Relaxed structures: CoPd2Al3

Films of CoPd2Al3 were cut with (110) or (101) faces. Each has the bulk's composition, and bare surfaces. Indices refer to the conventional cell of the ordered crystal (P4/mmm). The in-plane lattice was held at the bulk's, and all atoms relaxed.

CoPd2Al3 (P4/mmm), spin-polarized, relaxed in r2SCAN:
{"group": "P4/mmm", "cell": {"a": 2.93, "c": 9.294}, "sites": [["Al", "1d", 0.5, 0.5, 0.5], ["Al", "2h", 0.5, 0.5, 0.1465], ["Co", "1a", 0, 0, 0], ["Pd", "2g", 0, 0, 0.3232]]}

The (110) surface of CoPd2Al3 (P4/mmm), 8.2 Å film, spin-polarized, relaxed in r2SCAN:
24
Lattice="9.2981 0 0 0 4.1433 0 0 0 19.1589" pbc="T T F"
Al 4.649 0 6.409
Al 1.415 0 6.474
Al 7.883 0 6.474
Pd 3.05 2.072 6.536
Pd 6.248 2.072 6.536
Co 0 2.072 6.552
Al 1.381 2.072 8.527
Al 4.649 2.072 8.494
Al 7.917 2.072 8.527
Co 0 0 8.598
Pd 3.013 0 8.596
Pd 6.285 0 8.596
Al 1.381 0 10.632
Al 7.917 0 10.632
Co 0 2.072 10.561
Pd 3.013 2.072 10.563
Pd 6.285 2.072 10.563
Al 4.649 0 10.665
Co 0 0 12.607
Pd 3.05 0 12.622
Pd 6.248 0 12.622
Al 1.415 2.072 12.685
Al 7.883 2.072 12.685
Al 4.649 2.072 12.75

The (101) surface of CoPd2Al3 (P4/mmm), 11.1 Å film, spin-polarized, relaxed in r2SCAN:
24
Lattice="9.7487 0 0 0 2.9298 0 0 0 23.2784" pbc="T T F"
Pd 6.267 0 6.612
Al 0.829 1.465 6.625
Al 4.328 1.465 7.244
Co 8.989 0 7.584
Pd 2.351 0 8.094
Al 7.234 1.465 8.434
Al 0.139 1.465 9.299
Pd 5.182 0 9.374
Al 3.169 1.465 10.146
Co 8.091 0 10.265
Pd 1.261 0 11.151
Al 6.308 1.465 11.217
Pd 4.219 0 12.127
Al 8.921 1.465 12.061
Co 7.138 0 13.014
Al 2.311 1.465 13.133
Pd 0.298 0 13.904
Al 5.34 1.465 13.979
Al 7.994 1.465 14.845
Pd 3.128 0 15.185
Co 6.239 0 15.694
Al 1.152 1.465 16.034
Pd 8.962 0 16.666
Al 4.65 1.465 16.653

The (101) surface of CoPd2Al3 (P4/mmm), 11.1 Å film, spin-polarized, relaxed in PBEsol:
24
Lattice="9.81 0 0 0 2.9034 0 0 0 23.2784" pbc="T T F"
Pd 6.322 0 6.636
Al 0.758 1.452 6.681
Al 4.363 1.452 7.21
Co 9.016 0 7.684
Pd 2.386 0 8.03
Al 7.243 1.452 8.46
Pd 5.186 0 9.375
Al 0.148 1.452 9.356
Al 3.154 1.452 10.11
Co 8.112 0 10.292
Pd 1.279 0 11.187
Al 6.328 1.452 11.212
Pd 4.235 0 12.091
Al 8.996 1.452 12.067
Co 7.212 0 12.986
Al 2.36 1.452 13.168
Pd 0.328 0 13.904
Al 5.366 1.452 13.922
Al 8.081 1.452 14.819
Pd 3.128 0 15.248
Co 6.308 0 15.595
Al 1.151 1.452 16.069
Pd 9.002 0 16.642
Al 4.756 1.452 16.598
